Relaxed structures: CaY2CrO6

Biaxial strain was applied to CaY2CrO6 in the (0001) plane. Positive strain is tensile. Indices refer to the conventional cell of the ordered crystal (R-3). The atoms and the rest of the lattice relaxed, so that the only stress is the imposed one.

CaY2CrO6 (R-3), -1% biaxial strain in the (0001) plane, spin-polarized, relaxed in PBEsol (GPAW):
{"group": "R-3", "cell": {"a": 5.626, "c": 13.428}, "sites": [["Ca", "3b", 0, 0, 0.5], ["Cr", "3a", 0, 0, 0], ["O", "18f", 0.0253, 0.7413, 0.0852], ["Y", "6c", 0, 0, 0.2215]]}

CaY2CrO6 (R-3), -2% biaxial strain in the (0001) plane, spin-polarized, relaxed in PBEsol (GPAW):
{"group": "R-3", "cell": {"a": 5.569, "c": 13.51}, "sites": [["Ca", "3b", 0, 0, 0.5], ["Cr", "3a", 0, 0, 0], ["O", "18f", 0.0274, 0.7416, 0.0848], ["Y", "6c", 0, 0, 0.2219]]}

CaY2CrO6 (R-3), -3% biaxial strain in the (0001) plane, spin-polarized, relaxed in PBEsol (GPAW):
{"group": "R-3", "cell": {"a": 5.512, "c": 13.601}, "sites": [["Ca", "3b", 0, 0, 0.5], ["Cr", "3a", 0, 0, 0], ["O", "18f", 0.0296, 0.7421, 0.0845], ["Y", "6c", 0, 0, 0.2223]]}

CaY2CrO6 (R-3), -3% biaxial strain in the (0001) plane, other dimensions held, spin-polarized, relaxed in PBEsol (GPAW):
{"group": "R-3", "cell": {"a": 5.512, "c": 13.356}, "sites": [["Ca", "3b", 0, 0, 0.5], ["Cr", "3a", 0, 0, 0], ["O", "18f", 0.0308, 0.7422, 0.0845], ["Y", "6c", 0, 0, 0.2247]]}
